Orthorhombic TiWPtAl3 from first principles

The starting structure is that of TiAl2 (Cmmm), with 1/4 of the Al replaced by Pt and 1/2 of the Ti replaced by W in one ordered arrangement.

Method
The geometry is from r2SCAN (our DFT code, 500 eV cutoff) under symmetry constraints. Values from the hybrid HSE06 (our DFT code) follow a separate relaxation.

Computing times, on virtual CPUs of a shared AMD EPYC server
Method | k-points | One run
r2SCAN (our DFT code) | 10×12×12 | 2.4 min on 1 CPU
r2SCAN+SOC (our DFT code) | 10×12×12 | 3.9 min on 2 CPUs
HSE06 (our DFT code) | 8×10×10 | 1.8 min on 8 CPUs
PBEsol+DMFT (w2dynamics) | 10×8×10 | not given
One run is the wall time to compute the 6-atom cell from scratch, at fixed geometry with those k-points, plus any analysis of its bands, orbitals and charges, which differs between methods. DMFT's k-points and times are for primitive cells, which can have fewer atoms, and one run covers its bands and all the iterations of its loop.

The plasma energy is the unscreened one, from the bands' slopes on the Fermi surface, which was sampled on a fine grid of its own, and not on the k-mesh. It is not the plasmon's energy, which is shifted by transitions between bands. Among metals that have been measured, Drude fits to optical data mostly come within 10% of such values for simple and noble metals. They are up to about 40% lower for transition metals and their compounds, and lower still for strongly correlated ones. The mean over directions is a root mean square. Spin-orbit coupling can matter with Pt and W: in tests on metals with 5d elements, it lowered the plasma energy by 5% typically and 17% at most. The product ρλ of resistivity and mean free path follows from the Fermi surface alone, which was sampled on a fine grid of its own, and not on the k-mesh. It assumes one mean free path λ for all electrons, and gives neither ρ nor λ by itself. The smaller it is, the less resistivity a thin film's or wire's surfaces add. As a guide to real films it is rough: among metals that have been measured, fits to resistivity against thickness match it for some, and are larger for most, at times tenfold. The mean over directions is a harmonic one. Spin-orbit coupling can matter with Pt and W: in tests on W and Pt, it raised ρλ by 10 to 25%. HSE06 tends to make a metal's bands too wide and its moments too large, so a GGA is often nearer to measurement.

Properties
Method | Formation energy (eV/atom) | Volume per atom (Å³) | Drude plasma energy (mean over directions), in eV | Resistivity times mean free path, ρλ (mean over directions), in 10⁻¹⁶ Ω m²
r2SCAN | −0.521 | 15.04 | 2.94 | 25.5
HSE06 | −0.551 | 14.99 | n/a | n/a

It has no band gap in r2SCAN, and the states at the Fermi level are mainly Ti d and W d. It has none in HSE06 either. GAM in the program VASP disagrees on the formation energy, giving −0.363 eV/atom. Dynamical mean-field theory (PBEsol+DMFT in w2dynamics; U = 3.7 eV and J = 0.57 eV on Ti d) describes the paramagnet at 600 K. Such results depend on U and J. The paramagnet is a Fermi liquid. It has a mass enhancement of 1.1 and no large unscreened d moment.

Stability
At 0 K, PBEsol in our DFT code finds no imaginary vibration in a supercell of 288 atoms.

Structure
The crystal is orthorhombic (Amm2). Its primitive cell in extended XYZ format, in Å:
6
Lattice="4.1935 0 0 0 1.8203 5.9117 0 -1.8203 5.9117" pbc="T T T"
Al 0 0 5.877
Al 2.097 0 11.804
Al 2.097 0 8.017
Ti 0 0 9.838
W 0 0 1.85
Pt 2.097 0 3.996